Computed properties of GaAl6As5Bi2 (R3m)

GaAl6As5Bi2 was modelled from GaAl6As5Sb2 (R3m; itself made from AlAs by substitution) by replacing Sb by Bi.

Method
r2SCAN: meta-GGA DFT (our DFT code), gave the structure
PBE0+SOC: hybrid DFT (our DFT code), at the r2SCAN geometry

Computing times, on virtual CPUs of a shared AMD EPYC server
Method | k-points | One run
r2SCAN (our DFT code) | 7×7×7 | 3.1 min on 1 CPU
SCAN+rVV10 (VASP) | 7×7×7 | not given
PBE0+SOC (our DFT code) | 4×4×4 | 4.8 min on 16 CPUs
One run is the wall time to compute the 14-atom cell from scratch, at fixed geometry with those k-points, plus any analysis of its bands, orbitals and charges, which differs between methods.

For the thermal conductivity, force constants were fitted to randomly displaced supercells, with k-meshes of their own, for the phonons' Boltzmann equation with three-phonon, four-phonon and isotope scattering. The crystal is perfect, ordered and at its 0 K volume, and conduction and scattering by electrons are left out. With r2SCAN or PBEsol, half of about 90 measured crystals came within a fifth and nine in ten within a factor of 2, not counting the softest and most anharmonic, for which no value is given. Where a gap was too narrow for Born charges, long-range dipole forces are left out, which in tests changed a value by up to about 10%. A random alloy can conduct several times less than an ordered one, and tens of times less if its masses differ widely. A learned potential lacks long-range dipole forces, and is typically 10 to 25% from DFT. PBE0 is a global hybrid on PBE. PBE0 typically makes a semiconductor's gap 0.5 eV too wide. A review of the runs doubts the band gap from PBE0+SOC (our DFT code), as the k-points may have missed a band edge, or a crossing of bands.

Structure
The crystal is trigonal (R3m). Its primitive cell in POSCAR format:
GaAl6As5Bi2
1.0
-4.1475 0 0
2.0738 -3.5919 0
2.0738 1.1973 23.7988
Al Ga As Bi
6 1 5 2
Direct
0.9978 0.9989 0.9967
0.574 0.287 0.8609
0.1503 0.5752 0.7255
0.2858 0.1429 0.4288
0.8624 0.4312 0.2936
0.4216 0.7108 0.1324
0.7093 0.8546 0.5639
0.643 0.3215 0.9645
0.2193 0.6096 0.8289
0.3549 0.1774 0.5323
0.9313 0.4656 0.3969
0.0669 0.0334 0.1003
0.7856 0.8928 0.6785
0.4979 0.7489 0.2468

Stability
At 0 K, r2SCAN finds no imaginary vibration at the zone centre.

Properties
Property | r2SCAN | PBE0+SOC
Band gap (eV) | 0.00 | 0.43
Formation energy (eV/atom) | −0.369 | n/a
Volume per atom (Å³) | 25.32 | n/a
Mean lattice thermal conductivity at 300 K (W/(m K)) | 17.9 | n/a

It has no band gap in r2SCAN. PBEsol in our DFT code disagrees on the mean lattice thermal conductivity at 300 K, giving 10.7 W/(m K). mBJ in the program VASP has no result, as it failed a test of convergence.